Computed properties of MgNa2SnS4 (I-4)

MgNa2SnS4 was built from MgAg2SnSe4 (I-4) by replacing Ag by Na, then replacing Se by S.

How was it computed?
The geometry is from PBEsol (our DFT code, 420 eV cutoff) under symmetry constraints. Values from the hybrid HSE06 (our DFT code) and the machine-learned potential PET-OMat-S follow a separate relaxation.

Computing times, on virtual CPUs of a shared AMD EPYC server
Method | k-points | One run
PBEsol (our DFT code) | 5×5×5 | 28 s on 1 CPU
r2SCAN (our DFT code) | 5×5×5 | 27 s on 1 CPU
MGGAC (VASP) | 5×5×5 | not given
DSH (VASP) | 3×3×3 | not given
HSE06 (our DFT code) | 3×3×3 | 40 s on 1 CPU
PET-OMat-S | n/a | under 1 s on 1 CPU
One run is the wall time to compute the 8-atom cell from scratch, at fixed geometry with those k-points, plus any analysis of its bands, orbitals and charges, which differs between methods. One run of DSH (VASP) leaves out the run for its permittivity. Semilocal runs correct the energies, forces and stresses of HSE06 (our DFT code) for a coarse k-mesh, and a single run's time leaves them out.

The formation energy's elemental references include the S8 molecule. The HSE06 k-mesh is coarse, which can put its gap about 0.05 eV off.

Where are the atoms?
The crystal is tetragonal (I-4). Its primitive cell in extended XYZ format, in Å:
8
Lattice="-3.2687 3.2687 4.7026 3.2687 -3.2687 4.7026 3.2687 3.2687 -4.7026" pbc="T T T"
Mg 0 0 4.703
S 1.704 -1.336 5.814
S 1.933 1.565 -1.111
S 1.565 4.605 1.111
S 1.336 1.704 3.591
Na 0 0 0
Na 3.269 0 2.351
Sn 0 3.269 2.351

Na has 4 S at 2.72 to 2.86 Å; Mg has 4 S at 2.43 Å; Sn has 4 S at 2.40 Å.

What does the calculation predict?
Property | PBEsol | HSE06 | PET-OMat-S
Band gap (eV) | 2.30 | 3.57 | n/a
Formation energy (eV/atom) | −0.992 | −1.101 | −0.998
Volume per atom (Å³) | 25.12 | 26.02 | 26.66
Mean static permittivity | 7.9 | n/a | n/a
Bulk modulus (GPa) | 25 | 30 | 29
Harmonic-mean electron mass (m_e) | 0.332 | 0.354 | n/a

In PBEsol the gap is direct; the valence edge is mainly S p. The hybrid DSH in the program VASP disagrees on the band gap, giving 4.48 eV.

What is known of its stability?
At 0 K, PBEsol finds no imaginary vibration at the zone centre.